Relaxed structures: Pb2SeTe

The Se and Te atoms of Pb2SeTe were arranged in different patterns on the sites that they share. All patterns used one cell of 16 atoms with 8 of these sites, and the atoms and the lattice relaxed.

Pb2SeTe (Imma), relaxed in GAM (VASP):
{"group": "Imma", "cell": {"a": 9.307, "b": 13.16, "c": 9.306}, "sites": [["Pb", "4e", 0, 0.25, 0.5109], ["Pb", "4e", 0, 0.25, 0.9908], ["Pb", "8g", 0.25, 0.0051, 0.75], ["Se", "4a", 0, 0, 0], ["Se", "4d", 0.25, 0.25, 0.75], ["Te", "4b", 0, 0, 0.5], ["Te", "4c", 0.25, 0.25, 0.25]]}

Pb2SeTe (Imma), relaxed in LDA (SIESTA):
{"group": "Imma", "cell": {"a": 8.835, "b": 12.491, "c": 8.831}, "sites": [["Pb", "4e", 0, 0.25, 0.5112], ["Pb", "4e", 0, 0.25, 0.9898], ["Pb", "8g", 0.25, 0.0054, 0.75], ["Se", "4a", 0, 0, 0], ["Se", "4d", 0.25, 0.25, 0.75], ["Te", "4b", 0, 0, 0.5], ["Te", "4c", 0.25, 0.25, 0.25]]}

Pb2SeTe (P4/mmm), relaxed in GAM (VASP):
{"group": "P4/mmm", "cell": {"a": 4.658, "c": 6.589}, "sites": [["Pb", "1a", 0, 0, 0], ["Pb", "1d", 0.5, 0.5, 0.5], ["Se", "1b", 0, 0, 0.5], ["Te", "1c", 0.5, 0.5, 0]]}

Pb2SeTe (R-3m), relaxed in GAM (VASP):
{"group": "R-3m", "cell": {"a": 4.646, "c": 22.787}, "sites": [["Pb", "6c", 0, 0, 0.245], ["Se", "3b", 0, 0, 0.5], ["Te", "3a", 0, 0, 0]]}

Pb2SeTe (Fd-3m), relaxed in GAM (VASP):
{"group": "Fd-3m", "origin": 2, "cell": {"a": 13.146}, "sites": [["Pb", "32e", 0.005, 0.005, 0.745], ["Se", "16d", 0, 0, 0.5], ["Te", "16c", 0, 0, 0]]}

Pb2SeTe (Fd-3m), relaxed in LDA (SIESTA):
{"group": "Fd-3m", "origin": 2, "cell": {"a": 12.477}, "sites": [["Pb", "32e", 0.0053, 0.0053, 0.2447], ["Se", "16c", 0, 0, 0], ["Te", "16d", 0, 0, 0.5]]}
